Relaxed structures: CaMg3

In CaMg3, every Ca atom was replaced by Y or Ba. Each began in the structure of CaMg3, and the atoms and the lattice relaxed within its symmetry.

CaMg3 (P63/mmc), relaxed in revTPSS (VASP):
{"group": "P6_3/mmc", "cell": {"a": 6.813, "c": 5.304}, "sites": [["Ca", "2d", "1/3", "2/3", 0.75], ["Mg", "6h", 0.1588, 0.3177, 0.25]]}

CaMg3 (P63/mmc), relaxed in mBEEF (VASP):
{"group": "P6_3/mmc", "cell": {"a": 6.883, "c": 5.266}, "sites": [["Ca", "2d", "1/3", "2/3", 0.75], ["Mg", "6h", 0.1557, 0.3115, 0.25]]}

YMg3 (P63/mmc), relaxed in revTPSS (VASP):
{"group": "P6_3/mmc", "cell": {"a": 6.656, "c": 5.155}, "sites": [["Mg", "6h", 0.1628, 0.3256, 0.25], ["Y", "2d", "1/3", "2/3", 0.75]]}

YMg3 (P63/mmc), relaxed in mBEEF (VASP):
{"group": "P6_3/mmc", "cell": {"a": 6.699, "c": 5.133}, "sites": [["Mg", "6h", 0.161, 0.3219, 0.25], ["Y", "2d", "1/3", "2/3", 0.75]]}

BaMg3 (P63/mmc), relaxed in r2SCAN (VASP):
{"group": "P6_3/mmc", "cell": {"a": 7.722, "c": 5.298}, "sites": [["Ba", "2d", "1/3", "2/3", 0.75], ["Mg", "6h", 0.1364, 0.2728, 0.25]]}

BaMg3 (P63/mmc), relaxed in mBEEF (VASP):
{"group": "P6_3/mmc", "cell": {"a": 7.726, "c": 5.267}, "sites": [["Ba", "2d", "1/3", "2/3", 0.75], ["Mg", "6h", 0.1366, 0.2733, 0.25]]}

BaMg3 (P63/mmc), held on the lattice of CaMg3, relaxed in r2SCAN (VASP):
{"group": "P6_3/mmc", "cell": {"a": 6.833, "c": 5.3}, "sites": [["Ba", "2d", "1/3", "2/3", 0.75], ["Mg", "6h", 0.1533, 0.3066, 0.25]]}

BaMg3 (P63/mmc), held on the lattice of CaMg3, relaxed in PBEsol (VASP):
{"group": "P6_3/mmc", "cell": {"a": 6.777, "c": 5.284}, "sites": [["Ba", "2d", "1/3", "2/3", 0.75], ["Mg", "6h", 0.156, 0.312, 0.25]]}

BaMg3 (P63/mmc), held on the lattice of CaMg3, relaxed in mBEEF (VASP):
{"group": "P6_3/mmc", "cell": {"a": 6.883, "c": 5.265}, "sites": [["Ba", "2d", "1/3", "2/3", 0.75], ["Mg", "6h", 0.1522, 0.3044, 0.25]]}
